Relaxed structures: ScN

One point defect at a time was put into ScN: N vacancy; Sc vacancy; N interstitial. The perfect cell has 32 atoms. Its lattice was held, and the atoms relaxed.

A neutral N vacancy in ScN (Fm-3m), 32-atom cell, relaxed in LDA (VASP):
{"group": "Im-3m", "cell": {"a": 8.871}, "sites": [["N", "6b", 0, 0, 0.5], ["N", "24h", 0, 0.2489, 0.2489], ["Sc", "8c", 0.25, 0.25, 0.25], ["Sc", "12d", 0, 0.25, 0.5], ["Sc", "12e", 0, 0, 0.2583]]}

A neutral Sc vacancy in ScN (Fm-3m), 32-atom cell, relaxed in LDA (VASP):
{"group": "Im-3m", "cell": {"a": 8.871}, "sites": [["N", "8c", 0.25, 0.25, 0.25], ["N", "12d", 0, 0.25, 0.5], ["N", "12e", 0, 0, 0.2639], ["Sc", "6b", 0, 0, 0.5], ["Sc", "24h", 0, 0.2468, 0.2468]]}

A neutral N interstitial in ScN (Fm-3m), 32-atom cell, relaxed in LDA (VASP):
{"group": "I4/mmm", "cell": {"a": 8.871, "c": 8.871}, "sites": [["N", "2b", 0, 0, 0.5], ["N", "4c", 0, 0.5, 0], ["N", "4e", 0, 0, 0.069], ["N", "8h", 0.2465, 0.2465, 0], ["N", "16n", 0, 0.2539, 0.2561], ["Sc", "4d", 0, 0.5, 0.25], ["Sc", "4e", 0, 0, 0.2778], ["Sc", "8f", 0.25, 0.25, 0.25], ["Sc", "8i", 0, 0.2507, 0], ["Sc", "8j", 0, 0.2553, 0.5]]}
